Relaxed structures from a DFT study of Na on Si's site in Si (Fd-3m)

They can include metastable forms and reference structures, such as a clean host or a free molecule. Learned potentials proposed many of the starting structures, and made any amorphous part.

A periodic cell (NaSi127, charge +1), relaxed in r2SCAN:
128
Lattice="10.8887 -10.8887 0 10.8887 0 10.8887 0 -10.8887 10.8887" pbc="T T T"
Si 7.461 -6.103 2.07
Si 4.785 -3.426 2.07
Si 9.829 -8.473 2.396
Si 2.418 -1.058 2.396
Si 11.537 -12.981 3.447
Si 6.113 -7.494 3.413
Si 3.395 -4.775 3.413
Si 8.793 -10.239 3.45
Si 10.213 -11.564 4.794
Si 12.921 -8.857 4.795
Si 7.448 -8.839 4.811
Si 4.757 -6.131 4.777
Si 10.19 -6.098 4.805
Si 2.05 -3.438 4.811
Si 7.49 -3.399 4.778
Si 4.793 -0.697 4.807
Si 8.839 -12.938 6.135
Si 14.291 -12.935 6.148
Si 3.396 -7.493 6.136
Si 8.84 -7.486 6.148
Si 6.123 -4.765 6.13
Si 11.556 -15.672 6.154
Si 6.105 -10.22 6.154
Si 11.567 -10.21 6.158
Si 10.207 -14.291 7.493
Si 7.487 -11.571 7.493
Si 12.932 -11.575 7.507
Si 4.759 -8.847 7.495
Si 10.202 -8.845 7.507
Si 15.645 -8.849 7.495
Si 2.041 -6.131 7.496
Si 7.477 -6.119 7.504
Si 12.927 -6.132 7.495
Si 4.768 -3.413 7.504
Si 10.202 -3.403 7.495
Si 7.484 -0.686 7.494
Si 11.578 -18.389 8.85
Si 8.842 -15.654 8.848
Si 6.124 -12.936 8.848
Si 3.391 -10.196 8.848
Si 14.29 -15.664 8.862
Si 11.565 -12.935 8.861
Si 17.018 -12.934 8.863
Si 8.842 -10.212 8.861
Si 14.29 -10.208 8.863
Si 6.114 -7.486 8.861
Si 11.569 -7.487 8.862
Si 8.844 -4.758 8.864
Si 10.155 -0.731 10.118
Si 10.23 -16.999 10.194
Si 7.488 -14.289 10.209
Si 12.934 -14.292 10.213
Si 10.208 -11.569 10.217
Si 15.648 -11.577 10.214
Si 4.779 -11.546 10.193
Si 2.031 -8.861 10.173
Si 12.924 -8.852 10.219
Si 18.354 -8.863 10.199
Si 7.485 -8.842 10.213
Si 4.761 -6.129 10.23
Si 10.2 -6.129 10.214
Si 15.646 -6.13 10.209
Si 7.475 -3.412 10.229
Si 12.913 -3.422 10.199
Si 14.264 -18.403 11.532
Si 8.8 -18.326 11.513
Si 3.452 -12.976 11.511
Si 19.743 -12.922 11.548
Si 6.122 -15.654 11.557
Si 17.006 -15.659 11.577
Si 11.566 -15.644 11.576
Si 8.846 -12.931 11.575
Si 14.29 -12.934 11.581
Si 6.134 -10.211 11.576
Si 11.566 -10.211 11.585
Si 16.999 -10.208 11.575
Si 8.843 -7.487 11.581
Si 14.288 -7.488 11.575
Si 11.569 -4.776 11.575
Na 11.542 -21.125 12.14
Si 12.942 -17.007 12.907
Si 10.208 -14.286 12.935
Si 15.652 -14.297 12.935
Si 7.492 -11.569 12.935
Si 12.929 -11.573 12.936
Si 18.36 -11.579 12.915
Si 4.77 -8.835 12.908
Si 10.204 -8.847 12.936
Si 15.643 -8.849 12.935
Si 7.481 -6.125 12.934
Si 12.927 -6.133 12.935
Si 10.197 -3.416 12.914
Si 14.341 -21.065 14.333
Si 17.011 -18.378 14.298
Si 11.603 -18.328 14.331
Si 14.288 -15.656 14.299
Si 19.732 -15.655 14.299
Si 8.85 -15.642 14.299
Si 6.136 -12.926 14.3
Si 11.567 -12.93 14.3
Si 17.01 -12.933 14.3
Si 8.848 -10.209 14.3
Si 14.286 -10.21 14.299
Si 11.567 -7.49 14.299
Si 15.651 -17.015 15.653
Si 12.926 -14.294 15.654
Si 18.371 -14.295 15.654
Si 10.208 -11.569 15.656
Si 15.65 -11.568 15.654
Si 7.483 -8.851 15.654
Si 12.929 -8.848 15.655
Si 10.208 -6.127 15.653
Si 17.024 -21.088 17.04
Si 14.294 -18.371 17.024
Si 19.731 -18.375 17.012
Si 17.01 -15.656 17.02
Si 11.577 -15.642 17.039
Si 8.853 -12.924 17.025
Si 14.291 -12.934 17.012
Si 11.568 -10.209 17.016
Si 18.374 -17.016 18.373
Si 15.649 -14.291 18.373
Si 12.938 -11.565 18.366
Si 10.21 -8.84 18.366
Si 19.737 -21.087 19.725
Si 17.009 -18.371 19.736
Si 14.294 -15.656 19.735
Si 11.581 -12.926 19.726

A periodic cell (NaSi127, charge -2, net moment 1 μB), relaxed in r2SCAN:
128
Lattice="10.8887 -10.8887 0 10.8887 0 10.8887 0 -10.8887 10.8887" pbc="T T T"
Si 7.482 -6.123 2.024
Si 4.744 -3.382 2.031
Si 2.102 -0.744 2.06
Si 9.449 -8.085 2.774
Si 11.58 -12.941 3.385
Si 8.798 -10.239 3.442
Si 6.135 -7.486 3.405
Si 3.399 -4.759 3.402
Si 10.224 -11.577 4.745
Si 12.941 -8.864 4.747
Si 7.461 -8.865 4.789
Si 4.761 -6.128 4.754
Si 10.227 -6.099 4.793
Si 2.032 -3.411 4.766
Si 7.49 -3.401 4.753
Si 4.772 -0.671 4.765
Si 11.569 -15.654 6.134
Si 8.848 -12.922 6.113
Si 14.287 -12.926 6.117
Si 11.566 -10.206 6.119
Si 3.397 -7.479 6.131
Si 8.846 -7.486 6.121
Si 6.122 -4.761 6.12
Si 6.093 -10.194 6.164
Si 10.2 -14.285 7.48
Si 7.481 -11.566 7.479
Si 12.927 -11.566 7.48
Si 4.731 -8.851 7.512
Si 10.204 -8.842 7.484
Si 15.647 -8.839 7.481
Si 2.027 -6.132 7.494
Si 7.486 -6.126 7.483
Si 12.928 -6.12 7.479
Si 4.759 -3.398 7.483
Si 10.212 -3.368 7.514
Si 7.495 -0.669 7.491
Si 8.853 -15.657 8.847
Si 14.291 -15.656 8.846
Si 6.133 -12.932 8.843
Si 11.568 -12.93 8.847
Si 17.018 -12.931 8.846
Si 8.845 -10.207 8.845
Si 14.291 -10.208 8.847
Si 6.114 -7.478 8.849
Si 11.569 -7.484 8.846
Si 8.838 -4.755 8.848
Si 11.629 -18.419 8.879
Si 3.365 -10.173 8.881
Si 10.237 -17.025 10.178
Si 7.482 -14.296 10.206
Si 12.928 -14.294 10.206
Si 4.762 -11.559 10.183
Si 10.206 -11.568 10.205
Si 15.656 -11.567 10.206
Si 18.387 -8.877 10.175
Si 7.48 -8.845 10.202
Si 12.93 -8.845 10.205
Si 4.765 -6.116 10.221
Si 10.206 -6.12 10.202
Si 15.658 -6.12 10.205
Si 7.477 -3.407 10.219
Si 12.921 -3.402 10.183
Si 1.988 -8.931 10.296
Si 10.291 -0.627 10.301
Si 14.275 -18.392 11.502
Si 8.813 -18.344 11.502
Si 3.4 -12.928 11.536
Si 19.752 -12.917 11.502
Si 11.561 -15.655 11.57
Si 6.1 -15.629 11.575
Si 17.007 -15.646 11.56
Si 8.844 -12.933 11.569
Si 14.289 -12.928 11.568
Si 6.12 -10.21 11.566
Si 11.566 -10.205 11.571
Si 17.016 -10.201 11.568
Si 8.842 -7.482 11.565
Si 14.294 -7.484 11.567
Si 11.57 -4.759 11.565
Na 11.071 -20.596 12.249
Si 12.945 -17.025 12.899
Si 10.199 -14.293 12.933
Si 15.651 -14.288 12.932
Si 7.484 -11.568 12.926
Si 12.928 -11.568 12.931
Si 18.389 -11.583 12.896
Si 4.75 -8.833 12.904
Si 10.203 -8.842 12.93
Si 15.653 -8.839 12.932
Si 7.479 -6.118 12.924
Si 12.929 -6.123 12.925
Si 10.195 -3.39 12.904
Si 14.3 -21.109 14.272
Si 17.009 -18.38 14.282
Si 11.604 -18.324 14.336
Si 8.846 -15.667 14.294
Si 14.28 -15.656 14.284
Si 19.741 -15.648 14.282
Si 6.12 -12.927 14.291
Si 11.565 -12.932 14.294
Si 17.018 -12.917 14.284
Si 8.845 -10.209 14.295
Si 14.292 -10.204 14.294
Si 11.57 -7.484 14.295
Si 15.65 -17.013 15.642
Si 18.375 -14.288 15.641
Si 12.926 -14.293 15.657
Si 10.209 -11.568 15.657
Si 15.654 -11.563 15.657
Si 7.484 -8.844 15.653
Si 12.928 -8.848 15.657
Si 10.206 -6.122 15.654
Si 17.015 -21.096 17.022
Si 14.285 -18.375 17.003
Si 19.746 -18.385 17.025
Si 17.014 -15.653 17.008
Si 8.84 -12.927 17.018
Si 14.284 -12.923 17.015
Si 11.568 -10.208 17.027
Si 11.556 -15.619 17.056
Si 18.377 -17.015 18.37
Si 15.653 -14.291 18.367
Si 12.929 -11.567 18.395
Si 10.215 -8.853 18.405
Si 17.019 -18.381 19.736
Si 14.294 -15.661 19.731
Si 19.781 -21.156 19.767
Si 11.535 -12.891 19.773

A periodic cell (NaSi127, net moment 1 μB), relaxed in r2SCAN:
128
Lattice="10.8887 -10.8887 0 10.8887 0 10.8887 0 -10.8887 10.8887" pbc="T T T"
Na 11.74 -10.35 1.526
Si 4.768 -3.406 2.047
Si 7.463 -6.102 2.064
Si 9.875 -8.526 2.31
Si 2.585 -1.222 2.552
Si 6.117 -7.488 3.421
Si 3.393 -4.758 3.416
Si 11.535 -12.991 3.471
Si 8.787 -10.214 3.453
Si 10.207 -11.549 4.781
Si 7.447 -8.843 4.819
Si 12.91 -8.846 4.777
Si 4.757 -6.118 4.773
Si 10.201 -6.088 4.816
Si 2.029 -3.44 4.824
Si 7.481 -3.394 4.774
Si 4.804 -0.669 4.825
Si 8.844 -12.923 6.134
Si 14.29 -12.928 6.144
Si 3.393 -7.486 6.133
Si 8.837 -7.478 6.15
Si 6.12 -4.758 6.134
Si 11.559 -15.684 6.175
Si 6.095 -10.208 6.165
Si 11.563 -10.201 6.154
Si 10.203 -14.286 7.495
Si 7.485 -11.562 7.496
Si 12.929 -11.568 7.503
Si 4.742 -8.839 7.507
Si 10.199 -8.838 7.506
Si 15.644 -8.842 7.495
Si 2.037 -6.147 7.516
Si 7.474 -6.111 7.507
Si 12.923 -6.125 7.495
Si 4.763 -3.401 7.504
Si 10.2 -3.377 7.511
Si 7.509 -0.675 7.518
Si 8.836 -15.644 8.85
Si 6.123 -12.928 8.85
Si 11.573 -18.405 8.865
Si 14.288 -15.658 8.863
Si 11.562 -12.926 8.862
Si 17.018 -12.926 8.865
Si 3.367 -10.185 8.859
Si 8.838 -10.2 8.867
Si 14.286 -10.202 8.862
Si 6.106 -7.475 8.867
Si 11.563 -7.478 8.867
Si 8.838 -4.745 8.869
Si 10.222 -17 10.188
Si 7.479 -14.287 10.215
Si 12.928 -14.288 10.215
Si 10.201 -11.564 10.219
Si 15.65 -11.565 10.216
Si 4.769 -11.537 10.184
Si 1.939 -8.942 10.221
Si 18.357 -8.855 10.188
Si 7.476 -8.833 10.219
Si 12.925 -8.841 10.221
Si 4.742 -6.13 10.238
Si 10.197 -6.115 10.22
Si 15.647 -6.118 10.215
Si 7.492 -3.38 10.238
Si 12.902 -3.408 10.186
Si 10.288 -0.583 10.218
Si 14.226 -18.426 11.52
Si 8.789 -18.316 11.509
Si 3.445 -12.97 11.493
Si 19.782 -12.867 11.53
Si 6.119 -15.648 11.576
Si 11.56 -15.645 11.574
Si 17.004 -15.643 11.573
Si 8.839 -12.928 11.58
Si 14.286 -12.925 11.579
Si 6.122 -10.206 11.578
Si 11.563 -10.203 11.582
Si 17.007 -10.199 11.575
Si 8.838 -7.476 11.585
Si 14.288 -7.478 11.581
Si 11.567 -4.76 11.579
Si 12.929 -17.019 12.907
Si 10.202 -14.287 12.936
Si 15.647 -14.286 12.936
Si 7.481 -11.565 12.938
Si 12.926 -11.564 12.938
Si 18.377 -11.567 12.914
Si 4.749 -8.831 12.905
Si 10.201 -8.841 12.938
Si 15.649 -8.84 12.937
Si 7.474 -6.111 12.936
Si 12.926 -6.119 12.939
Si 10.195 -3.387 12.91
Si 16.997 -18.37 14.291
Si 11.573 -18.321 14.332
Si 14.278 -15.656 14.289
Si 8.848 -15.644 14.307
Si 19.731 -15.634 14.294
Si 6.12 -12.921 14.304
Si 11.562 -12.926 14.297
Si 17.013 -12.919 14.292
Si 8.839 -10.203 14.3
Si 14.287 -10.2 14.298
Si 11.563 -7.479 14.3
Si 14.358 -21.063 14.358
Si 15.641 -17.009 15.653
Si 12.922 -14.291 15.652
Si 18.369 -14.278 15.656
Si 10.205 -11.561 15.653
Si 15.651 -11.56 15.653
Si 7.474 -8.841 15.652
Si 12.923 -8.843 15.654
Si 10.203 -6.112 15.652
Si 14.283 -18.372 17.019
Si 19.725 -18.364 17.006
Si 17.005 -15.646 17.017
Si 8.848 -12.918 17.022
Si 14.287 -12.927 17.008
Si 11.564 -10.203 17.018
Si 17.045 -21.085 17.065
Si 11.569 -15.622 17.053
Si 18.368 -17.007 18.371
Si 15.645 -14.283 18.373
Si 12.935 -11.566 18.367
Si 10.199 -8.831 18.363
Si 17 -18.362 19.736
Si 14.289 -15.651 19.736
Si 11.559 -12.888 19.75
Si 19.766 -21.089 19.752

A periodic cell (NaSi127, charge -1), relaxed in r2SCAN:
128
Lattice="10.8887 -10.8887 0 10.8887 0 10.8887 0 -10.8887 10.8887" pbc="T T T"
Si 7.489 -6.131 2.049
Si 4.773 -3.417 2.026
Si 10.164 -8.797 2.055
Si 2.774 -1.417 2.793
Si 8.844 -10.177 3.403
Si 6.119 -7.481 3.414
Si 3.391 -4.747 3.406
Si 11.523 -12.977 3.467
Si 10.189 -11.549 4.771
Si 7.471 -8.843 4.781
Si 12.906 -8.829 4.771
Si 4.748 -6.116 4.768
Si 10.199 -6.11 4.783
Si 2.019 -3.424 4.8
Si 7.472 -3.389 4.767
Si 4.779 -0.661 4.799
Si 8.844 -12.925 6.131
Si 14.28 -12.923 6.127
Si 6.114 -10.209 6.138
Si 11.566 -10.207 6.137
Si 3.394 -7.484 6.137
Si 8.838 -7.481 6.136
Si 6.114 -4.757 6.133
Si 11.566 -15.684 6.167
Si 10.203 -14.295 7.491
Si 7.479 -11.573 7.496
Si 12.928 -11.57 7.501
Si 4.752 -8.848 7.494
Si 10.202 -8.844 7.495
Si 15.653 -8.846 7.491
Si 2.029 -6.144 7.516
Si 7.475 -6.118 7.499
Si 12.931 -6.122 7.495
Si 4.752 -3.394 7.496
Si 10.204 -3.399 7.491
Si 7.503 -0.672 7.516
Si 11.551 -18.387 8.867
Si 14.283 -15.656 8.858
Si 8.836 -15.641 8.852
Si 6.113 -12.925 8.859
Si 11.56 -12.93 8.853
Si 17.015 -12.926 8.858
Si 3.373 -10.194 8.861
Si 8.839 -10.207 8.854
Si 14.29 -10.204 8.854
Si 6.11 -7.485 8.859
Si 11.566 -7.483 8.855
Si 8.842 -4.755 8.859
Si 10.194 -17.006 10.212
Si 7.475 -14.293 10.218
Si 12.923 -14.29 10.216
Si 4.75 -11.553 10.206
Si 10.201 -11.569 10.216
Si 15.65 -11.565 10.217
Si 1.989 -8.861 10.194
Si 7.477 -8.845 10.216
Si 12.928 -8.845 10.217
Si 18.367 -8.836 10.212
Si 4.748 -6.128 10.223
Si 10.203 -6.122 10.217
Si 15.652 -6.118 10.217
Si 7.486 -3.392 10.223
Si 12.909 -3.394 10.204
Si 10.225 -0.635 10.191
Si 3.431 -12.965 11.538
Si 8.84 -18.368 11.577
Si 14.244 -18.402 11.558
Si 6.144 -15.675 11.582
Si 11.56 -15.652 11.575
Si 17.01 -15.654 11.581
Si 8.837 -12.929 11.576
Si 14.289 -12.93 11.576
Si 19.761 -12.888 11.555
Si 6.117 -10.208 11.578
Si 11.564 -10.207 11.578
Si 17.011 -10.201 11.575
Si 8.839 -7.482 11.578
Si 14.288 -7.48 11.576
Si 11.565 -4.761 11.578
Na 12.049 -21.587 12.215
Si 12.914 -17.021 12.935
Si 10.2 -14.289 12.937
Si 15.65 -14.291 12.94
Si 7.479 -11.572 12.942
Si 12.927 -11.569 12.939
Si 18.383 -11.556 12.932
Si 4.747 -8.838 12.924
Si 10.201 -8.845 12.939
Si 15.648 -8.842 12.938
Si 7.481 -6.124 12.947
Si 12.929 -6.123 12.941
Si 10.195 -3.39 12.924
Si 11.535 -18.368 14.296
Si 17 -18.378 14.295
Si 14.283 -15.659 14.292
Si 8.839 -15.647 14.302
Si 19.735 -15.642 14.295
Si 6.102 -12.922 14.294
Si 11.561 -12.928 14.3
Si 17.019 -12.924 14.29
Si 8.836 -10.206 14.298
Si 14.286 -10.202 14.299
Si 11.561 -7.48 14.297
Si 14.331 -21.053 14.355
Si 15.645 -17.013 15.659
Si 12.927 -14.292 15.656
Si 18.371 -14.287 15.659
Si 10.2 -11.565 15.66
Si 15.652 -11.568 15.655
Si 7.474 -8.848 15.663
Si 12.922 -8.841 15.659
Si 10.204 -6.118 15.663
Si 14.283 -18.375 17.02
Si 19.723 -18.366 17.007
Si 11.567 -15.646 17.026
Si 17.007 -15.65 17.02
Si 8.841 -12.926 17.025
Si 14.286 -12.926 17.015
Si 11.562 -10.204 17.021
Si 17.04 -21.099 17.055
Si 18.367 -17.011 18.382
Si 15.644 -14.287 18.382
Si 12.924 -11.569 18.378
Si 10.193 -8.836 18.37
Si 16.999 -18.369 19.741
Si 14.283 -15.645 19.747
Si 11.547 -12.91 19.745
Si 19.746 -21.085 19.755

A periodic cell (NaSi127, charge +1), relaxed in r2SCAN:
128
Lattice="10.8887 -10.8887 0 10.8887 0 10.8887 0 -10.8887 10.8887" pbc="T T T"
Si 7.461 -6.104 2.061
Si 4.778 -3.422 2.06
Si 9.851 -8.492 2.361
Si 2.429 -1.071 2.4
Si 8.8 -10.233 3.447
Si 6.117 -7.491 3.411
Si 3.395 -4.769 3.412
Si 11.546 -12.985 3.455
Si 10.215 -11.562 4.787
Si 12.919 -8.857 4.788
Si 7.455 -8.839 4.808
Si 4.758 -6.127 4.777
Si 10.195 -6.1 4.806
Si 2.045 -3.437 4.812
Si 7.483 -3.401 4.776
Si 4.79 -0.689 4.808
Si 8.841 -12.935 6.126
Si 14.289 -12.933 6.145
Si 6.105 -10.223 6.149
Si 3.394 -7.492 6.136
Si 8.843 -7.486 6.148
Si 6.122 -4.765 6.137
Si 11.553 -15.673 6.153
Si 11.567 -10.21 6.154
Si 10.202 -14.29 7.495
Si 7.487 -11.573 7.495
Si 12.931 -11.574 7.507
Si 4.759 -8.845 7.494
Si 10.203 -8.846 7.507
Si 15.646 -8.847 7.494
Si 2.039 -6.128 7.497
Si 7.477 -6.122 7.506
Si 12.929 -6.13 7.494
Si 4.763 -3.408 7.505
Si 10.2 -3.406 7.492
Si 7.482 -0.685 7.493
Si 11.554 -18.378 8.843
Si 8.837 -15.649 8.849
Si 6.127 -12.937 8.849
Si 3.397 -10.223 8.843
Si 14.285 -15.661 8.862
Si 11.564 -12.935 8.858
Si 17.016 -12.929 8.861
Si 8.842 -10.213 8.859
Si 14.291 -10.207 8.859
Si 6.114 -7.491 8.863
Si 11.57 -7.485 8.859
Si 8.847 -4.76 8.862
Si 2.065 -8.819 10.127
Si 10.153 -0.733 10.102
Si 10.215 -16.996 10.203
Si 7.484 -14.292 10.217
Si 12.93 -14.291 10.217
Si 4.78 -11.559 10.202
Si 10.207 -11.57 10.218
Si 15.647 -11.574 10.217
Si 12.927 -8.85 10.218
Si 18.352 -8.857 10.204
Si 7.486 -8.846 10.216
Si 4.757 -6.129 10.22
Si 10.202 -6.129 10.217
Si 15.649 -6.127 10.217
Si 7.482 -3.404 10.219
Si 12.918 -3.424 10.203
Si 8.793 -18.323 11.521
Si 3.451 -12.982 11.519
Si 14.264 -18.401 11.569
Si 6.121 -15.653 11.569
Si 17.009 -15.656 11.586
Si 11.564 -15.646 11.576
Si 8.845 -12.931 11.575
Si 14.288 -12.932 11.579
Si 19.754 -12.911 11.571
Si 6.132 -10.212 11.576
Si 11.567 -10.21 11.579
Si 17.001 -10.206 11.576
Si 8.844 -7.488 11.579
Si 14.289 -7.488 11.576
Si 11.57 -4.776 11.576
Na 11.566 -21.147 12.127
Si 12.93 -17.007 12.923
Si 10.207 -14.286 12.938
Si 15.648 -14.292 12.939
Si 7.491 -11.57 12.939
Si 12.928 -11.571 12.937
Si 18.362 -11.572 12.923
Si 4.769 -8.846 12.923
Si 10.206 -8.848 12.937
Si 15.644 -8.849 12.94
Si 7.484 -6.128 12.939
Si 12.928 -6.133 12.94
Si 10.205 -3.413 12.924
Si 14.34 -21.075 14.341
Si 17.011 -18.379 14.295
Si 11.59 -18.332 14.336
Si 14.287 -15.654 14.296
Si 19.734 -15.654 14.296
Si 8.849 -15.648 14.299
Si 6.125 -12.926 14.298
Si 11.568 -12.929 14.299
Si 17.011 -12.931 14.296
Si 8.847 -10.209 14.299
Si 14.286 -10.211 14.299
Si 11.566 -7.49 14.299
Si 15.652 -17.014 15.651
Si 12.927 -14.293 15.656
Si 18.371 -14.294 15.652
Si 10.207 -11.57 15.658
Si 15.649 -11.571 15.656
Si 7.483 -8.85 15.656
Si 12.927 -8.849 15.658
Si 10.206 -6.127 15.656
Si 17.027 -21.087 17.039
Si 14.293 -18.372 17.015
Si 19.729 -18.373 17.009
Si 17.01 -15.655 17.017
Si 11.578 -15.64 17.035
Si 8.849 -12.926 17.023
Si 14.292 -12.936 17.01
Si 11.566 -10.209 17.015
Si 18.373 -17.016 18.376
Si 15.65 -14.292 18.376
Si 12.933 -11.574 18.362
Si 10.202 -8.843 18.363
Si 19.73 -21.082 19.726
Si 17.006 -18.369 19.736
Si 14.295 -15.658 19.736
Si 11.583 -12.935 19.726

A periodic cell (NaSi127, charge -2, net moment 1 μB), relaxed in r2SCAN:
128
Lattice="10.8887 -10.8887 0 10.8887 0 10.8887 0 -10.8887 10.8887" pbc="T T T"
Si 7.48 -6.116 2.018
Si 4.744 -3.384 2.035
Si 2.02 -0.679 2.003
Si 9.465 -8.104 2.779
Si 11.619 -12.926 3.384
Si 8.803 -10.25 3.441
Si 6.141 -7.493 3.394
Si 3.403 -4.759 3.404
Si 10.228 -11.589 4.75
Si 12.945 -8.868 4.747
Si 7.463 -8.872 4.784
Si 4.769 -6.135 4.754
Si 10.232 -6.1 4.782
Si 2.03 -3.409 4.768
Si 7.495 -3.405 4.756
Si 4.765 -0.667 4.763
Si 11.572 -15.651 6.129
Si 8.85 -12.923 6.121
Si 14.294 -12.932 6.116
Si 11.564 -10.204 6.117
Si 3.405 -7.483 6.128
Si 8.848 -7.486 6.101
Si 6.129 -4.768 6.118
Si 6.086 -10.199 6.16
Si 10.2 -14.293 7.487
Si 7.474 -11.569 7.484
Si 12.93 -11.569 7.477
Si 4.735 -8.854 7.516
Si 10.201 -8.84 7.481
Si 15.654 -8.839 7.486
Si 2.035 -6.121 7.478
Si 7.495 -6.132 7.482
Si 12.93 -6.115 7.482
Si 4.767 -3.402 7.485
Si 10.216 -3.374 7.516
Si 7.489 -0.67 7.484
Si 11.618 -18.391 8.849
Si 14.293 -15.658 8.842
Si 11.567 -12.929 8.842
Si 17.022 -12.929 8.844
Si 8.841 -10.205 8.84
Si 14.29 -10.206 8.842
Si 6.118 -7.48 8.844
Si 11.566 -7.481 8.839
Si 8.843 -4.756 8.846
Si 8.849 -15.655 8.856
Si 6.122 -12.926 8.853
Si 3.372 -10.188 8.877
Si 10.233 -17.027 10.185
Si 7.474 -14.296 10.213
Si 12.929 -14.295 10.206
Si 4.746 -11.57 10.21
Si 10.202 -11.568 10.205
Si 15.656 -11.567 10.207
Si 1.995 -8.89 10.231
Si 18.389 -8.868 10.192
Si 7.478 -8.847 10.206
Si 12.929 -8.841 10.205
Si 4.766 -6.123 10.218
Si 10.208 -6.119 10.207
Si 15.659 -6.114 10.214
Si 7.487 -3.402 10.219
Si 12.935 -3.393 10.211
Si 10.254 -0.654 10.231
Si 14.273 -18.403 11.522
Si 8.816 -18.338 11.521
Si 19.765 -12.917 11.534
Si 11.568 -15.657 11.569
Si 6.101 -15.628 11.588
Si 17.01 -15.647 11.573
Si 3.385 -12.915 11.591
Si 8.842 -12.931 11.568
Si 14.29 -12.929 11.567
Si 6.112 -10.206 11.567
Si 11.567 -10.207 11.567
Si 17.018 -10.207 11.571
Si 8.843 -7.483 11.565
Si 14.293 -7.482 11.568
Si 11.566 -4.753 11.568
Na 11.048 -20.571 12.154
Si 12.953 -17.024 12.908
Si 10.207 -14.288 12.932
Si 15.649 -14.288 12.941
Si 7.479 -11.567 12.928
Si 12.93 -11.569 12.934
Si 18.384 -11.59 12.913
Si 4.737 -8.854 12.927
Si 10.205 -8.844 12.932
Si 15.65 -8.845 12.934
Si 7.482 -6.125 12.936
Si 12.928 -6.12 12.929
Si 10.214 -3.384 12.934
Si 14.274 -21.148 14.262
Si 17.002 -18.385 14.284
Si 11.61 -18.328 14.327
Si 8.854 -15.664 14.283
Si 14.283 -15.654 14.288
Si 19.742 -15.647 14.287
Si 6.119 -12.93 14.292
Si 11.569 -12.931 14.294
Si 17.015 -12.923 14.29
Si 8.844 -10.209 14.293
Si 14.293 -10.207 14.295
Si 11.57 -7.483 14.294
Si 15.649 -17.015 15.651
Si 12.929 -14.292 15.664
Si 18.376 -14.289 15.652
Si 10.21 -11.567 15.658
Si 15.653 -11.567 15.665
Si 7.481 -8.845 15.657
Si 12.929 -8.848 15.659
Si 10.206 -6.122 15.66
Si 17.012 -21.1 17.017
Si 14.283 -18.38 17.007
Si 19.742 -18.383 17.021
Si 17.014 -15.654 17.015
Si 11.56 -15.613 17.047
Si 8.847 -12.93 17.019
Si 14.288 -12.927 17.014
Si 11.57 -10.207 17.025
Si 18.378 -17.016 18.379
Si 15.651 -14.29 18.377
Si 12.934 -11.568 18.388
Si 10.215 -8.847 18.396
Si 19.762 -21.135 19.746
Si 17.018 -18.378 19.745
Si 14.289 -15.654 19.739
Si 11.561 -12.905 19.763
